Relaxed structures: Mg2Au4CuSn

Films of Mg2Au4CuSn with (10-10) faces were cut to different thicknesses. Each has the bulk's composition, and bare surfaces. Indices refer to the conventional cell of the ordered crystal (R-3m). The in-plane lattice was held at the bulk's, and all atoms relaxed.

The (10-10) surface of Mg2Au4CuSn (R-3m), 5.3 Å film, relaxed in r2SCAN:
32
Lattice="4.5797 0 0 0 23.1967 0 0 0 16.9484" pbc="T T F"
Sn 2.29 19.373 5.882
Au 2.29 5.276 6.622
Au 2.29 16.441 6.815
Sn 0 3.826 6.941
Mg 2.29 13.75 7.021
Au 0 18.1 7.007
Mg 2.29 1.785 7.069
Au 0 6.858 7.068
Au 2.29 21.896 7.052
Cu 2.29 8.01 7.214
Au 2.29 10.823 7.282
Au 0 12.463 7.384
Au 0 0.388 7.476
Cu 0 15.287 7.635
Mg 0 9.469 7.673
Mg 0 20.638 7.924
Mg 2.29 18.023 9.024
Cu 2.29 0.177 9.314
Mg 2.29 5.995 9.275
Au 2.29 15.077 9.472
Au 2.29 3.001 9.565
Au 0 4.641 9.666
Cu 0 7.454 9.734
Mg 0 1.714 9.927
Au 2.29 8.606 9.881
Mg 0 13.679 9.88
Au 0 16.765 9.897
Au 2.29 20.561 9.941
Sn 2.29 11.639 10.007
Au 0 22.22 10.133
Au 0 10.189 10.326
Sn 0 19.288 11.067

The (10-10) surface of Mg2Au4CuSn (R-3m), 5.3 Å film, relaxed in PBEsol:
32
Lattice="4.5595 0 0 0 22.9538 0 0 0 16.9484" pbc="T T F"
Sn 2.28 19.116 5.915
Au 2.28 5.085 6.745
Au 2.28 16.218 6.848
Mg 2.28 1.617 6.859
Sn 0 3.6 7.004
Mg 2.28 13.52 6.971
Au 0 17.836 7.041
Au 2.28 21.645 7.075
Au 0 6.624 7.177
Cu 2.28 7.807 7.247
Au 2.28 10.667 7.274
Au 0 0.387 7.524
Mg 0 9.294 7.559
Au 0 12.282 7.635
Cu 0 15.073 7.679
Mg 0 20.393 7.923
Mg 2.28 17.864 9.025
Cu 2.28 0.229 9.269
Au 2.28 3.021 9.313
Mg 2.28 6.009 9.389
Au 2.28 14.915 9.424
Au 0 4.635 9.674
Cu 0 7.496 9.701
Au 2.28 8.679 9.771
Sn 2.28 11.703 9.944
Au 0 16.612 9.873
Au 2.28 20.42 9.907
Mg 0 1.783 9.978
Mg 0 13.685 10.089
Au 0 22.038 10.1
Au 0 10.217 10.204
Sn 0 19.141 11.034

The (10-10) surface of Mg2Au4CuSn (R-3m), 6.6 Å film, relaxed in r2SCAN:
40
Lattice="4.5797 0 0 0 23.1967 0 0 0 18.2645" pbc="T T F"
Au 2.29 4.831 6.414
Sn 2.29 18.98 6.445
Mg 2.29 1.148 6.543
Sn 0 3.21 6.715
Au 0 6.346 6.727
Cu 2.29 7.542 6.705
Au 2.29 10.318 6.695
Mg 2.29 13.409 6.656
Au 2.29 16.118 6.982
Au 2.29 21.638 7.125
Au 0 17.741 7.34
Mg 0 8.95 7.365
Au 0 12.098 7.4
Au 0 0.162 7.637
Cu 0 14.916 7.697
Mg 0 20.531 8.224
Au 2.29 3.006 8.621
Mg 2.29 5.806 8.89
Cu 2.29 0 9.132
Au 2.29 8.655 9.051
Sn 2.29 11.598 9.132
Au 2.29 14.542 9.214
Mg 2.29 17.391 9.374
Au 2.29 20.19 9.644
Mg 0 2.665 10.041
Cu 0 8.281 10.568
Au 0 23.034 10.628
Au 0 5.455 10.924
Au 0 11.099 10.865
Mg 0 14.246 10.9
Au 2.29 1.559 11.139
Au 2.29 7.078 11.282
Au 0 16.85 11.538
Sn 0 19.987 11.549
Mg 2.29 9.788 11.609
Au 2.29 12.878 11.57
Cu 2.29 15.655 11.56
Mg 2.29 22.049 11.721
Sn 2.29 4.217 11.82
Au 2.29 18.366 11.85

The (10-10) surface of Mg2Au4CuSn (R-3m), 6.6 Å film, relaxed in PBEsol:
40
Lattice="4.5595 0 0 0 22.9538 0 0 0 18.2645" pbc="T T F"
Sn 2.28 18.824 6.442
Mg 2.28 1.153 6.46
Au 2.28 4.727 6.452
Mg 2.28 13.259 6.633
Sn 0 3.183 6.717
Au 2.28 10.184 6.735
Cu 2.28 7.428 6.778
Au 0 6.221 6.872
Au 2.28 15.982 6.961
Au 2.28 21.472 7.085
Au 0 17.582 7.34
Au 0 11.958 7.449
Mg 0 8.852 7.47
Au 0 0.281 7.674
Cu 0 14.796 7.697
Mg 0 20.397 8.199
Au 2.28 2.852 8.634
Mg 2.28 5.683 8.93
Cu 2.28 0 9.132
Au 2.28 8.558 9.106
Sn 2.28 11.477 9.132
Au 2.28 14.396 9.159
Mg 2.28 17.271 9.334
Au 2.28 20.102 9.63
Mg 0 2.557 10.066
Cu 0 8.157 10.567
Au 0 22.673 10.59
Au 0 10.996 10.816
Mg 0 14.102 10.795
Au 0 5.372 10.925
Au 2.28 1.482 11.179
Au 2.28 6.971 11.303
Au 0 16.732 11.392
Au 2.28 12.769 11.53
Cu 2.28 15.526 11.487
Sn 0 19.771 11.548
Mg 2.28 9.695 11.631
Sn 2.28 4.13 11.823
Au 2.28 18.227 11.812
Mg 2.28 21.801 11.804
